Computed properties of Pb9SnBi2 (P4/mmm)

This crystal was built from In9SnBi2 (P4/mmm) by replacing In by Pb.

Structure relaxed by PBEsol in the program VASP. Relaxed separately: the machine-learned potential PET-OMat-S.

Computing times, on virtual CPUs of a shared Intel Xeon server
Method | k-points | One run
PBEsol (VASP) | 7×7×2 | 2.1 min on 4 CPUs
r2SCAN (VASP) | 7×7×2 | 2.6 min on 6 CPUs
MGGAC (VASP) | 7×7×2 | 2.3 min on 6 CPUs
PET-OMat-S | n/a | under 1 s on 1 CPU
One run is the wall time to compute the 12-atom cell from scratch, at fixed geometry with those k-points, plus any analysis of its bands, orbitals and charges, which differs between methods.

The density of states is a broadened average over interpolated bands, and can be 20% or more from the value at the Fermi level itself. A review of the runs doubts the density of states from PBEsol (VASP), r2SCAN (VASP) and MGGAC (VASP), as the k-mesh, or the interpolation on it, may be too coarse.

data_Pb9SnBi2
_symmetry_space_group_name_H-M 'P4/mmm'
_symmetry_Int_Tables_number 123
_cell_length_a 4.829
_cell_length_b 4.829
_cell_length_c 15.321
_cell_angle_alpha 90
_cell_angle_beta 90
_cell_angle_gamma 90
loop_
_atom_site_label
_atom_site_fract_x
_atom_site_fract_y
_atom_site_fract_z
Pb1 0 0 0
Pb2 0 0.5 0.5
Pb3 0 0 0.3317
Pb4 0 0.5 0.1626
Sn1 0.5 0.5 0
Bi1 0.5 0.5 0.333

At 0 K, PET-OMat-S finds no imaginary vibration in a supercell of 48 atoms.

Property | PBEsol | PET-OMat-S
Formation energy (eV/atom) | −0.010 | 0.012
Volume per atom (Å³) | 29.78 | 31.87
Bulk modulus (GPa) | n/a | 42
Density of states within 0.4 eV of E_F (states/eV per atom) | 0.50 | n/a

It has no band gap in PBEsol.